Relaxed structures from a DFT study of Ru on In's site in InP (F-43m)

They can include metastable forms and reference structures, such as a clean host or a free molecule. Learned potentials proposed many of the starting structures, and made any amorphous part.

A periodic cell (In26P27Ru, charge -1), relaxed in r2SCAN+rVV10:
54
Lattice="-8.8286 0 8.8286 0 8.8286 8.8286 -8.8286 8.8286 0" pbc="T T T"
In -2.918 5.832 2.922
In -8.837 5.978 2.893
In -8.778 11.693 2.923
In -5.839 8.825 2.995
P -4.412 4.392 4.416
P -7.331 7.339 4.444
P -10.293 10.286 4.428
In -5.904 5.831 5.913
In -8.815 8.821 5.895
In -11.765 11.773 5.895
P -4.43 7.345 7.336
P -7.374 4.335 7.374
P -10.292 7.341 7.367
P -13.235 10.286 7.365
P -7.357 10.311 7.362
P -10.301 13.263 7.354
Ru -8.831 0.182 8.825
In -8.829 5.847 8.827
In -14.771 5.979 8.824
In -2.876 5.988 8.838
In -11.766 8.821 8.84
In -5.891 8.822 8.817
In -8.827 11.802 8.83
In -14.746 11.688 8.88
P -10.06 16.403 10.087
P -10.281 4.335 10.285
P -13.218 7.342 10.326
P -7.366 7.342 10.29
P -16.23 10.037 10.269
P -10.299 10.312 10.297
P -4.418 10.286 10.293
P -13.235 13.267 10.274
P -7.352 13.261 10.309
In -11.701 17.65 11.706
In -8.841 8.823 11.762
In -11.773 11.804 11.764
In -5.889 11.77 11.763
In -14.707 14.72 11.776
P -10.32 7.345 13.222
P -13.243 10.344 13.243
P -7.363 10.287 13.232
P -10.29 13.27 13.227
P -13.243 16.22 13.242
P -16.203 13.267 13.253
In -11.813 8.836 14.668
In -8.883 11.706 14.722
In -14.717 11.804 14.717
In -11.781 14.719 14.707
In -8.818 5.985 14.773
In -5.956 8.822 14.779
P -10.262 10.081 16.21
P -13.255 13.269 16.204
P -16.404 16.401 16.418
In -11.752 11.701 17.602

A periodic cell (In26P27Ru, charge -1, atomic moments summing to 1.4 μB), relaxed in r2SCAN+rVV10:
54
Lattice="-8.8286 0 8.8286 0 8.8286 8.8286 -8.8286 8.8286 0" pbc="T T T"
In -5.877 2.93 2.95
P -4.415 4.413 4.415
P -7.354 7.353 4.403
P -10.285 10.304 4.401
In -2.955 2.931 5.877
In -5.886 5.899 5.887
In -8.823 8.829 5.875
In -8.821 14.734 5.922
P -7.358 4.415 7.358
P -10.301 7.363 7.357
P -4.398 7.354 7.355
P -13.261 10.301 7.371
P -7.348 10.294 7.353
P -10.306 13.217 7.351
In -8.828 5.891 8.828
Ru -17.651 8.827 8.832
In -11.786 8.828 8.833
In -5.871 8.829 8.825
In -8.829 11.766 8.829
In -11.726 14.739 8.837
In -5.932 14.736 8.817
In -14.76 11.755 8.864
P -10.115 16.28 10.124
P -16.319 10.17 10.177
P -10.298 4.417 10.301
P -13.261 7.354 10.302
P -7.355 7.363 10.302
P -10.307 10.294 10.306
P -4.394 10.302 10.289
P -7.352 13.218 10.308
P -13.239 13.251 10.3
In -14.757 8.872 11.734
In -17.619 11.76 11.733
In -8.839 14.735 11.734
In -11.692 17.648 11.699
In -11.776 5.898 11.768
In -8.835 8.828 11.783
In -11.783 11.777 11.783
In -14.701 14.729 11.779
P -13.241 10.29 13.245
P -10.303 13.25 13.243
P -16.177 13.253 13.245
P -13.24 16.232 13.244
P -10.304 7.352 13.255
P -7.37 10.302 13.258
In -14.701 11.777 14.706
In -11.782 14.725 14.705
In -11.726 8.872 14.755
In -8.866 11.755 14.757
In -14.792 17.646 14.786
P -13.241 13.25 16.188
P -10.161 10.164 16.317
P -16.369 16.277 16.36
In -11.722 11.752 17.62

A periodic cell (In26P27Ru, charge +1), relaxed in r2SCAN+rVV10:
54
Lattice="-8.8286 0 8.8286 0 8.8286 8.8286 -8.8286 8.8286 0" pbc="T T T"
In -2.916 2.91 0.037
In -5.891 5.893 0.026
In -2.932 0.017 2.935
In -5.882 2.949 2.948
In -0.03 2.917 2.92
In -8.807 5.893 2.937
In -5.903 8.809 2.924
In -2.949 5.884 2.951
P -4.412 4.407 4.416
P -7.36 7.356 4.424
P -10.297 10.286 4.425
In -5.892 0.017 5.897
In -8.795 2.91 5.914
In -2.945 2.951 5.882
In -11.761 5.871 5.895
In -5.88 5.884 5.877
In -0.019 5.897 5.899
In -8.829 8.823 5.9
In -2.923 8.804 5.908
In -5.888 11.759 5.894
P -7.357 4.418 7.359
P -10.297 7.344 7.359
P -4.424 7.352 7.362
P -13.229 10.286 7.36
P -7.356 10.289 7.361
P -10.293 13.228 7.364
In -5.908 2.917 8.796
In -8.828 5.89 8.83
In -2.931 5.896 8.805
In -11.756 8.824 8.828
In -5.899 8.821 8.832
In -8.827 11.757 8.83
Ru -8.823 17.605 8.833
P -16.344 10.137 10.138
P -10.167 16.31 10.171
P -10.298 4.417 10.301
P -7.355 7.342 10.303
P -13.23 7.356 10.298
P -10.295 10.29 10.301
P -4.425 10.282 10.303
P -13.243 13.221 10.298
P -7.36 13.227 10.298
In -8.826 8.821 11.76
In -11.764 11.759 11.769
In -14.72 14.7 11.766
P -10.294 7.353 13.238
P -13.24 10.298 13.246
P -7.354 10.281 13.235
P -16.187 13.22 13.243
P -13.24 16.163 13.246
P -10.293 13.218 13.252
P -13.233 13.218 16.193
P -16.31 16.31 16.322
P -10.136 10.131 16.353

A periodic cell (In26P27Ru, charge -3), relaxed in r2SCAN+rVV10:
54
Lattice="-8.8286 0 8.8286 0 8.8286 8.8286 -8.8286 8.8286 0" pbc="T T T"
P -4.415 4.4 4.414
P -7.359 7.332 4.387
P -10.271 10.311 4.383
In -5.891 5.895 5.897
In -8.817 8.822 5.856
In -11.785 11.735 5.883
P -7.339 10.293 7.344
P -10.311 13.21 7.344
P -7.362 4.394 7.361
P -4.373 7.339 7.355
P -10.305 7.364 7.357
P -13.29 10.304 7.385
Ru -8.821 0.063 8.833
In -8.827 5.879 8.83
In -11.81 8.822 8.841
In -5.846 8.825 8.815
In -8.829 11.766 8.828
In -14.787 11.746 8.934
In -11.683 14.749 8.879
P -10.037 16.304 10.059
P -16.327 10.138 10.18
P -10.292 4.394 10.301
P -13.285 7.338 10.3
P -7.349 7.368 10.302
P -10.317 10.292 10.313
P -4.366 10.305 10.274
P -7.348 13.213 10.309
P -13.24 13.27 10.304
In -14.773 8.901 11.728
In -17.549 11.755 11.719
In -8.881 14.74 11.697
In -11.637 17.616 11.652
In -11.769 5.895 11.757
In -8.84 8.825 11.802
In -5.877 11.737 11.771
In -11.803 11.786 11.798
In -14.683 14.738 11.796
P -13.242 10.278 13.244
P -16.165 13.271 13.249
P -10.314 13.266 13.24
P -13.24 16.284 13.244
P -10.3 7.334 13.269
P -7.384 10.312 13.276
In -14.681 11.787 14.69
In -11.801 14.731 14.689
In -11.71 8.908 14.759
In -8.939 11.751 14.775
In -17.609 14.741 14.786
In -14.847 17.614 14.833
P -13.242 13.265 16.185
P -10.151 10.131 16.319
P -16.448 16.302 16.426
In -11.694 11.745 17.55
In -14.803 14.749 17.6

A periodic cell (In26P27Ru, charge -3, atomic moments summing to 1.3 μB), relaxed in r2SCAN+rVV10:
54
Lattice="-8.8286 0 8.8286 0 8.8286 8.8286 -8.8286 8.8286 0" pbc="T T T"
P -4.412 4.41 4.415
P -7.351 7.345 4.406
P -10.308 10.289 4.412
In -5.904 5.877 5.904
In -8.821 8.824 5.874
In -11.762 11.778 5.9
P -7.359 4.352 7.358
P -10.294 7.34 7.365
P -4.4 7.346 7.353
P -13.251 10.289 7.352
P -7.353 10.306 7.358
P -10.3 13.276 7.358
Ru -8.838 0.126 8.822
In -8.828 5.836 8.828
In -11.787 8.825 8.836
In -5.868 8.826 8.823
In -8.827 11.808 8.831
In -14.762 11.687 8.903
In -11.694 14.805 8.903
P -10.097 16.393 10.11
P -16.291 10.111 10.202
P -10.292 4.352 10.302
P -13.252 7.345 10.308
P -7.361 7.342 10.294
P -10.301 10.307 10.303
P -4.401 10.291 10.307
P -13.243 13.25 10.277
P -7.355 13.279 10.304
In -14.737 8.887 11.749
In -17.58 11.686 11.738
In -8.905 14.806 11.7
In -11.703 17.587 11.707
In -11.75 5.876 11.752
In -8.833 8.827 11.786
In -11.791 11.797 11.788
In -5.895 11.778 11.757
In -14.705 14.695 11.779
P -13.242 10.298 13.244
P -7.346 10.292 13.249
P -16.201 13.251 13.247
P -10.287 13.254 13.237
P -13.245 16.187 13.243
P -10.3 7.344 13.254
In -11.745 8.887 14.736
In -8.906 11.698 14.74
In -14.693 11.796 14.699
In -11.782 14.695 14.706
In -17.58 14.805 14.791
In -14.783 17.588 14.782
P -13.245 13.252 16.206
P -10.202 10.137 16.274
P -16.379 16.394 16.389
In -11.731 11.697 17.58
In -14.789 14.804 17.584

A periodic cell (In26P27Ru, charge -2, atomic moments summing to 0.7 μB), relaxed in r2SCAN+rVV10:
54
Lattice="-8.8286 0 8.8286 0 8.8286 8.8286 -8.8286 8.8286 0" pbc="T T T"
P -4.408 4.391 4.413
P -7.338 7.333 4.414
P -10.279 10.292 4.402
In -5.891 5.859 5.903
In -8.81 8.819 5.873
In -11.771 11.747 5.885
P -4.397 7.34 7.342
P -10.301 13.23 7.343
P -7.363 4.361 7.362
P -10.292 7.349 7.361
P -13.258 10.287 7.369
P -7.343 10.3 7.35
Ru -8.83 0.119 8.82
In -8.825 5.855 8.825
In -11.783 8.818 8.838
In -5.864 8.82 8.813
In -8.823 11.783 8.826
In -14.759 11.712 8.899
In -11.688 14.779 8.853
P -10.04 16.338 10.071
P -16.273 10.101 10.221
P -10.282 4.36 10.292
P -13.247 7.337 10.312
P -7.356 7.351 10.289
P -10.302 10.299 10.301
P -4.384 10.288 10.282
P -7.342 13.23 10.311
P -13.233 13.265 10.282
In -17.576 11.718 11.735
In -8.851 14.768 11.71
In -11.66 17.622 11.672
In -11.753 5.86 11.752
In -8.836 8.821 11.777
In -14.721 8.861 11.768
In -5.875 11.746 11.765
In -11.784 11.792 11.777
In -14.692 14.724 11.779
P -10.304 7.335 13.241
P -13.238 10.305 13.239
P -16.182 13.266 13.247
P -10.298 13.265 13.229
P -13.238 16.244 13.24
P -7.367 10.293 13.251
In -11.755 8.866 14.71
In -8.902 11.728 14.736
In -14.694 11.792 14.7
In -11.785 14.723 14.696
In -17.621 14.774 14.776
In -14.816 17.622 14.807
P -13.245 13.265 16.191
P -10.211 10.129 16.25
P -16.421 16.339 16.425
In -11.724 11.723 17.577
In -14.781 14.772 17.626

A periodic cell (In26P27Ru, charge -2, atomic moments summing to 2.1 μB), relaxed in r2SCAN+rVV10:
54
Lattice="-8.8286 0 8.8286 0 8.8286 8.8286 -8.8286 8.8286 0" pbc="T T T"
P -4.41 4.42 4.411
P -7.353 7.356 4.396
P -10.302 10.299 4.406
In -2.932 2.957 5.888
In -5.889 5.899 5.887
In -8.823 8.829 5.869
P -13.241 10.298 7.347
P -7.347 4.395 7.35
P -10.294 7.348 7.354
P -4.397 7.354 7.356
P -7.35 10.3 7.353
P -10.293 13.263 7.356
In -8.825 5.862 8.825
In -11.778 8.828 8.825
In -5.87 8.829 8.825
In -8.824 11.79 8.825
Ru -8.821 17.621 8.827
In -14.76 11.712 8.868
In -11.722 14.765 8.877
P -16.326 10.147 10.149
P -10.174 16.316 10.179
P -10.298 4.394 10.302
P -7.354 7.348 10.297
P -13.251 7.355 10.295
P -10.296 10.301 10.299
P -4.404 10.297 10.305
P -13.245 13.232 10.283
P -7.354 13.263 10.295
In -14.76 8.886 11.715
In -17.606 11.711 11.716
In -8.876 14.764 11.724
In -11.73 17.617 11.732
In -11.762 5.898 11.761
In -8.825 8.828 11.781
In -11.78 11.784 11.783
In -5.889 11.784 11.76
In -14.707 14.697 11.771
P -13.237 10.287 13.241
P -7.344 10.297 13.245
P -16.194 13.232 13.232
P -10.28 13.231 13.249
P -13.238 16.176 13.24
P -10.294 7.353 13.254
In -14.695 11.784 14.697
In -11.771 14.694 14.706
In -14.746 17.618 14.747
In -11.715 8.884 14.765
In -8.869 11.71 14.764
In -17.601 14.764 14.756
P -13.228 13.23 16.198
P -10.145 10.144 16.332
P -16.298 16.316 16.302
In -11.713 11.71 17.609
In -14.754 14.764 17.601

A periodic cell (In63P64Ru, charge -1), relaxed in r2SCAN+rVV10:
128
Lattice="-11.7714 0 11.7714 0 11.7714 11.7714 -11.7714 11.7714 0" pbc="T T T"
In -2.918 5.837 2.921
In -8.835 5.901 2.936
In -5.87 8.809 2.943
In -11.775 8.946 2.873
In -11.721 14.621 2.902
P -4.408 4.401 4.413
P -7.35 7.347 4.422
P -10.272 10.297 4.441
P -13.236 13.236 4.421
In -5.886 0.002 5.887
In -5.883 5.87 5.889
In -14.709 8.84 5.871
In -8.828 8.808 5.904
In -2.937 8.81 5.876
In -11.759 11.769 5.889
In -5.886 11.763 5.886
In -14.704 14.71 5.889
P -7.359 4.402 7.364
P -10.301 7.334 7.377
P -4.416 7.348 7.356
P -13.238 10.297 7.363
P -7.357 10.294 7.365
P -16.181 13.24 7.364
P -10.296 13.254 7.363
P -13.238 16.193 7.362
In -17.675 8.84 8.835
In -11.771 8.821 8.835
In -5.894 8.811 8.836
In -14.709 11.769 8.836
In -8.826 11.776 8.83
In -17.657 14.71 8.841
In -11.764 14.728 8.836
In -14.703 17.674 8.841
In -8.85 5.837 8.854
P -10.315 4.345 10.316
P -13.236 7.342 10.307
P -7.372 7.335 10.303
P -16.183 10.297 10.307
P -10.299 10.3 10.302
P -4.427 10.304 10.276
P -19.125 13.236 10.307
P -13.24 13.251 10.303
P -7.359 13.254 10.299
P -16.182 16.194 10.305
P -10.3 16.214 10.302
P -13.242 19.163 10.3
Ru -11.783 0.223 11.764
In -11.771 5.847 11.772
In -14.709 8.821 11.772
In -8.832 8.821 11.773
In -20.677 8.948 11.771
In -2.858 8.955 11.779
In -17.657 11.77 11.785
In -11.77 11.776 11.773
In -5.883 11.771 11.761
In -20.645 14.62 11.822
In -14.708 14.728 11.778
In -8.833 14.729 11.766
In -17.648 17.668 11.786
In -11.77 17.698 11.774
P -13.006 22.307 13.027
P -13.226 4.345 13.229
P -16.167 7.334 13.242
P -10.305 7.342 13.237
P -13.241 10.301 13.243
P -7.358 10.298 13.238
P -22.093 12.998 13.223
P -4.414 13.237 13.238
P -16.181 13.254 13.246
P -10.301 13.252 13.242
P -19.146 16.17 13.236
P -13.242 16.213 13.243
P -7.358 16.192 13.241
P -16.145 19.186 13.211
P -10.296 19.159 13.249
P -19.106 10.299 13.272
In -14.63 23.535 14.635
In -11.77 8.821 14.709
In -5.868 8.839 14.708
In -14.715 11.777 14.715
In -8.832 11.77 14.709
In -17.648 14.736 14.718
In -11.777 14.729 14.708
In -5.882 14.711 14.705
In -20.597 17.654 14.717
In -14.707 17.706 14.707
In -20.538 11.783 14.78
P -13.239 7.335 16.17
P -16.179 10.294 16.185
P -10.303 10.298 16.182
P -7.36 13.242 16.181
P -19.091 13.281 16.224
P -13.245 13.255 16.181
P -22.078 16.17 16.17
P -16.179 16.229 16.173
P -10.302 16.193 16.184
P -19.132 19.15 16.181
P -13.213 19.182 16.152
P -16.152 22.099 16.152
In -14.72 14.739 17.642
In -11.782 17.67 17.648
In -8.834 8.839 17.673
In -11.781 11.771 17.655
In -20.596 14.736 17.669
In -8.836 14.712 17.658
In -23.53 17.667 17.667
In -17.658 17.683 17.656
P -13.266 10.304 19.111
P -10.305 13.238 19.124
P -16.226 13.285 19.086
P -19.139 16.229 19.138
P -13.24 16.178 19.139
P -16.185 19.152 19.131
P -22.102 19.187 19.167
P -19.164 22.099 19.163
In -14.778 11.792 20.532
In -11.82 14.635 20.629
In -17.669 14.738 20.596
In -20.607 17.707 20.609
In -14.718 17.658 20.596
In -11.764 8.954 20.682
In -20.682 23.536 20.681
P -13.232 13.037 22.073
P -16.172 16.176 22.076
P -19.165 19.186 22.104
P -22.293 22.311 22.306
In -14.678 14.632 23.493
In -17.666 17.67 23.532

A periodic cell (In63P64Ru, charge +1), relaxed in r2SCAN+rVV10:
128
Lattice="-11.7714 0 11.7714 0 11.7714 11.7714 -11.7714 11.7714 0" pbc="T T T"
In -2.913 2.913 0.024
In -5.883 5.885 0.001
In -8.855 8.858 0.018
In -2.914 0.016 2.914
In -5.89 2.949 2.948
In -0.022 2.914 2.913
In -8.825 5.887 2.947
In -2.949 5.892 2.948
In -5.882 8.829 2.947
In -11.754 8.857 2.916
In -8.856 11.751 2.914
P -4.415 4.417 4.415
P -7.358 7.361 4.413
P -10.305 10.305 4.419
P -13.242 13.24 4.418
In -5.886 -0.001 5.886
In -8.824 2.949 5.883
In -2.947 2.949 5.888
In -11.771 5.885 5.888
In -5.886 5.891 5.885
In -0.001 5.886 5.883
In -14.711 8.83 5.888
In -8.825 8.829 5.888
In -2.947 8.829 5.883
In -11.774 11.773 5.897
In -8.832 14.711 5.886
P -7.357 4.417 7.356
P -10.304 7.36 7.356
P -4.414 7.361 7.358
P -13.244 10.3 7.36
P -7.359 10.308 7.357
P -16.186 13.24 7.356
P -10.302 13.245 7.36
P -13.24 16.188 7.357
In -5.882 2.95 8.823
In -14.708 5.884 8.835
In -8.824 5.892 8.823
In -2.946 5.887 8.825
In -17.654 8.83 8.832
In -11.771 8.833 8.831
In -5.89 8.829 8.824
In -14.712 11.774 8.83
In -8.833 11.774 8.832
In -11.773 14.714 8.831
In -5.886 14.71 8.833
In -8.83 17.656 8.831
In -8.856 0.017 8.857
In -11.749 2.913 8.859
In -0.017 8.857 8.855
In -2.915 11.75 8.857
P -10.302 4.422 10.302
P -13.242 7.361 10.3
P -7.357 7.36 10.303
P -16.182 10.3 10.298
P -10.301 10.303 10.301
P -4.421 10.303 10.305
P -19.123 13.24 10.3
P -13.242 13.244 10.3
P -7.361 13.244 10.302
P -16.185 16.188 10.303
P -10.3 16.185 10.299
P -13.239 19.127 10.304
In -8.858 2.914 11.748
Ru -11.771 0.004 11.771
In -11.771 5.898 11.771
In -5.888 5.886 11.771
In -14.711 8.833 11.772
In -8.832 8.833 11.771
In -2.916 8.858 11.753
In -17.645 11.773 11.769
In -11.772 11.774 11.771
In -5.898 11.772 11.773
In -14.711 14.715 11.77
In -8.832 14.714 11.772
In -11.771 17.648 11.771
P -22.22 13.091 13.093
P -13.09 22.221 13.091
P -13.241 4.422 13.241
P -16.186 7.36 13.239
P -10.3 7.361 13.243
P -19.122 10.304 13.238
P -13.242 10.303 13.242
P -7.361 10.3 13.244
P -16.182 13.245 13.241
P -10.301 13.243 13.242
P -4.42 13.239 13.243
P -19.153 16.162 13.239
P -13.243 16.185 13.243
P -7.358 16.187 13.24
P -16.165 19.15 13.24
P -10.303 19.126 13.239
In -8.834 5.885 14.709
In -11.772 8.833 14.711
In -5.888 8.831 14.711
In -14.71 11.774 14.71
In -8.831 11.774 14.712
In -17.657 14.711 14.71
In -11.771 14.714 14.711
In -14.712 17.656 14.712
P -13.239 7.36 16.186
P -16.184 10.308 16.185
P -10.298 10.3 16.183
P -19.151 13.241 16.163
P -13.241 13.244 16.183
P -7.357 13.239 16.187
P -22.075 16.161 16.162
P -16.186 16.185 16.186
P -10.303 16.187 16.186
P -19.129 19.125 16.184
P -13.24 19.149 16.166
P -16.163 22.072 16.163
In -11.769 11.772 17.646
In -8.831 8.831 17.655
In -17.657 11.774 17.657
In -14.71 14.711 17.657
In -17.657 17.657 17.657
P -13.238 10.304 19.123
P -10.301 13.239 19.125
P -19.127 16.184 19.128
P -22.074 19.149 19.149
P -16.184 19.125 19.13
P -16.163 13.241 19.152
P -13.239 16.161 19.153
P -19.15 22.072 19.151
P -16.161 16.16 22.076
P -19.148 19.149 22.075
P -13.093 13.091 22.221
P -22.224 22.221 22.224

A periodic cell (In63P64Ru, atomic moments summing to 0.7 μB), relaxed in r2SCAN+rVV10:
128
Lattice="-11.7714 0 11.7714 0 11.7714 11.7714 -11.7714 11.7714 0" pbc="T T T"
In -2.888 0.004 2.89
In -8.83 5.889 2.941
In -2.932 5.857 2.933
In -5.877 8.815 2.945
In -11.762 8.888 2.906
In -11.757 14.645 2.903
In -8.821 11.768 2.953
P -4.412 4.403 4.413
P -7.354 7.349 4.418
P -10.287 10.298 4.431
P -13.236 13.232 4.42
In -5.886 0.002 5.885
In -11.771 5.889 5.88
In -5.885 5.875 5.887
In -8.826 8.815 5.896
In -2.94 8.816 5.881
In -11.765 11.766 5.896
In -5.887 11.764 5.885
In -14.711 14.709 5.887
In -11.77 17.659 5.89
P -7.358 4.403 7.359
P -10.3 7.343 7.368
P -4.415 7.35 7.356
P -13.244 10.293 7.36
P -7.357 10.295 7.363
P -16.182 13.237 7.362
P -10.296 13.248 7.361
P -13.242 16.185 7.361
In -8.838 5.858 8.839
In -2.939 5.892 8.833
In -11.773 8.822 8.833
In -5.889 8.816 8.831
In -14.71 11.767 8.834
In -8.83 11.77 8.831
In -17.658 14.709 8.833
In -11.768 14.718 8.834
In -8.882 0.004 8.879
P -10.312 4.377 10.308
P -13.242 7.345 10.301
P -7.367 7.344 10.301
P -16.184 10.292 10.3
P -10.301 10.296 10.301
P -4.422 10.306 10.289
P -19.125 13.231 10.306
P -13.241 13.245 10.302
P -7.36 13.248 10.297
P -16.183 16.185 10.301
P -10.298 16.197 10.299
P -13.238 19.141 10.302
Ru -11.789 0.074 11.76
In -11.772 5.866 11.77
In -14.711 8.822 11.771
In -8.834 8.822 11.772
In -20.644 8.891 11.782
In -2.889 8.9 11.762
In -17.649 11.766 11.778
In -11.772 11.77 11.771
In -5.894 11.768 11.766
In -20.64 14.648 11.784
In -14.71 14.718 11.775
In -8.833 14.718 11.768
In -2.916 14.66 11.751
In -17.652 17.659 11.772
In -11.769 17.669 11.774
In -5.891 17.66 11.771
P -22.162 13.039 13.15
P -13.053 22.236 13.081
P -13.233 4.375 13.232
P -16.175 7.343 13.243
P -10.302 7.344 13.241
P -13.242 10.296 13.241
P -7.36 10.293 13.242
P -16.183 13.248 13.246
P -10.302 13.245 13.241
P -4.416 13.233 13.236
P -19.148 16.163 13.231
P -13.244 16.197 13.244
P -7.359 16.183 13.243
P -10.299 19.138 13.245
P -16.157 19.166 13.223
P -19.115 10.299 13.256
In -11.771 8.822 14.709
In -14.713 11.77 14.712
In -8.833 11.768 14.708
In -17.655 14.722 14.715
In -11.775 14.719 14.71
In -5.884 14.709 14.711
In -20.601 17.648 14.713
In -14.711 17.68 14.709
In -17.648 20.603 14.711
P -13.241 7.344 16.176
P -16.181 10.295 16.185
P -10.3 10.293 16.182
P -13.246 13.247 16.181
P -7.361 13.237 16.181
P -19.123 13.252 16.191
P -22.082 16.163 16.166
P -16.184 16.204 16.179
P -10.3 16.184 16.183
P -19.132 19.134 16.181
P -13.228 19.158 16.164
P -16.159 22.086 16.158
In -11.777 11.767 17.647
In -14.714 20.603 17.648
In -8.831 8.831 17.664
In -20.599 14.722 17.659
In -14.717 14.723 17.651
In -8.831 14.709 17.657
In -17.659 17.667 17.655
P -13.252 10.304 19.119
P -10.306 13.233 19.123
P -16.195 13.255 19.118
P -19.134 16.204 19.131
P -13.24 16.175 19.136
P -16.186 19.136 19.129
P -22.09 19.165 19.157
P -19.155 22.085 19.154
In -14.723 11.78 20.588
In -17.662 14.723 20.598
In -11.789 14.665 20.619
In -20.604 17.68 20.604
In -14.718 17.652 20.597
In -17.667 20.603 20.602
In -11.777 8.902 20.652
P -13.163 13.088 22.14
P -16.175 16.172 22.076
P -19.153 19.161 22.089
P -22.238 22.244 22.259

A periodic cell (In26P27Ru, charge +1), relaxed in HSE06:
54
Lattice="-8.8286 0 8.8286 0 8.8286 8.8286 -8.8286 8.8286 0" pbc="T T T"
In -2.916 2.91 0.037
In -5.891 5.893 0.026
In -2.932 0.017 2.935
In -5.882 2.949 2.948
In -0.03 2.917 2.92
In -8.807 5.893 2.937
In -5.903 8.809 2.924
In -2.949 5.884 2.951
P -4.412 4.407 4.416
P -7.36 7.356 4.424
P -10.297 10.286 4.425
In -5.892 0.017 5.897
In -8.795 2.91 5.914
In -2.945 2.951 5.882
In -11.761 5.871 5.895
In -5.88 5.884 5.877
In -0.019 5.897 5.899
In -8.829 8.823 5.9
In -2.923 8.804 5.908
In -5.888 11.759 5.894
P -7.357 4.418 7.359
P -10.297 7.344 7.359
P -4.424 7.352 7.362
P -13.229 10.286 7.36
P -7.356 10.289 7.361
P -10.293 13.228 7.364
In -5.908 2.917 8.796
In -8.828 5.89 8.83
In -2.931 5.896 8.805
In -11.756 8.824 8.828
In -5.899 8.821 8.832
In -8.827 11.757 8.83
Ru -8.823 17.605 8.833
P -16.344 10.137 10.138
P -10.167 16.31 10.171
P -10.298 4.417 10.301
P -7.355 7.342 10.303
P -13.23 7.356 10.298
P -10.295 10.29 10.301
P -4.425 10.282 10.303
P -13.243 13.221 10.298
P -7.36 13.227 10.298
In -8.826 8.821 11.76
In -11.764 11.759 11.769
In -14.72 14.7 11.766
P -10.294 7.353 13.238
P -13.24 10.298 13.246
P -7.354 10.281 13.235
P -16.187 13.22 13.243
P -13.24 16.163 13.246
P -10.293 13.218 13.252
P -13.233 13.218 16.193
P -16.31 16.31 16.322
P -10.136 10.131 16.353

A periodic cell (In26P27Ru, charge -1), relaxed in HSE06:
54
Lattice="-8.8286 0 8.8286 0 8.8286 8.8286 -8.8286 8.8286 0" pbc="T T T"
In -2.918 5.833 2.923
In -8.842 5.983 2.882
In -11.698 8.822 2.874
In -8.773 11.689 2.916
In -5.837 8.819 2.997
P -4.412 4.389 4.416
P -7.336 7.334 4.442
P -10.29 10.288 4.425
In -5.903 5.832 5.914
In -8.816 8.819 5.894
In -11.763 11.769 5.897
P -4.429 7.343 7.341
P -7.373 4.334 7.371
P -10.293 7.336 7.366
P -13.238 10.286 7.367
P -7.356 10.313 7.359
P -10.299 13.264 7.354
Ru -8.831 0.201 8.829
In -8.829 5.842 8.828
In -14.781 5.984 8.817
In -2.87 5.988 8.841
In -11.767 8.819 8.84
In -5.89 8.822 8.819
In -8.826 11.803 8.831
In -14.75 11.686 8.883
P -10.066 16.408 10.085
P -10.284 4.334 10.287
P -13.221 7.336 10.322
P -7.364 7.338 10.292
P -16.214 10.038 10.28
P -10.3 10.313 10.299
P -4.413 10.288 10.29
P -13.235 13.267 10.267
P -7.351 13.264 10.308
In -8.839 8.822 11.763
In -11.772 11.811 11.766
In -5.891 11.766 11.761
In -14.705 14.714 11.779
P -10.315 7.34 13.224
P -13.243 10.345 13.242
P -7.365 10.29 13.237
P -10.28 13.273 13.229
P -13.244 16.225 13.242
P -16.213 13.268 13.253
In -11.816 8.829 14.664
In -8.89 11.701 14.73
In -14.716 11.811 14.717
In -11.784 14.716 14.704
In -8.812 5.989 14.782
In -14.787 17.651 14.783
P -10.277 10.077 16.197
P -13.255 13.272 16.212
P -16.405 16.41 16.417
In -11.745 11.697 17.596

A periodic cell (In26P27Ru, charge -2, net moment 1 μB), relaxed in HSE06:
54
Lattice="-8.8286 0 8.8286 0 8.8286 8.8286 -8.8286 8.8286 0" pbc="T T T"
P -4.408 4.391 4.413
P -7.34 7.331 4.407
P -10.279 10.289 4.397
In -5.891 5.863 5.902
In -8.811 8.816 5.87
In -11.769 11.742 5.885
P -4.391 7.336 7.346
P -7.343 10.3 7.349
P -10.303 13.232 7.343
P -7.36 4.363 7.361
P -10.296 7.346 7.357
P -13.262 10.287 7.37
Ru -8.833 0.128 8.818
In -8.824 5.857 8.825
In -11.787 8.816 8.837
In -5.861 8.819 8.813
In -8.822 11.784 8.827
In -14.763 11.71 8.903
In -11.682 14.78 8.861
P -10.041 16.339 10.071
P -16.266 10.109 10.228
P -10.285 4.364 10.292
P -13.251 7.334 10.31
P -7.351 7.349 10.294
P -10.304 10.299 10.302
P -4.383 10.287 10.283
P -7.34 13.232 10.31
P -13.232 13.264 10.278
In -17.576 11.716 11.729
In -8.857 14.77 11.702
In -11.657 17.616 11.667
In -11.753 5.863 11.753
In -8.835 8.819 11.78
In -14.723 8.863 11.764
In -5.877 11.741 11.766
In -11.784 11.795 11.779
In -14.688 14.72 11.784
P -10.301 7.334 13.248
P -13.237 10.304 13.239
P -16.188 13.264 13.246
P -10.292 13.266 13.231
P -13.238 16.251 13.239
P -7.366 10.288 13.257
In -11.754 8.866 14.713
In -8.901 11.726 14.74
In -14.692 11.795 14.699
In -11.79 14.721 14.693
In -17.615 14.774 14.783
In -14.818 17.615 14.813
P -10.222 10.139 16.239
P -13.244 13.265 16.197
P -16.421 16.34 16.423
In -11.722 11.72 17.576
In -14.787 14.775 17.619
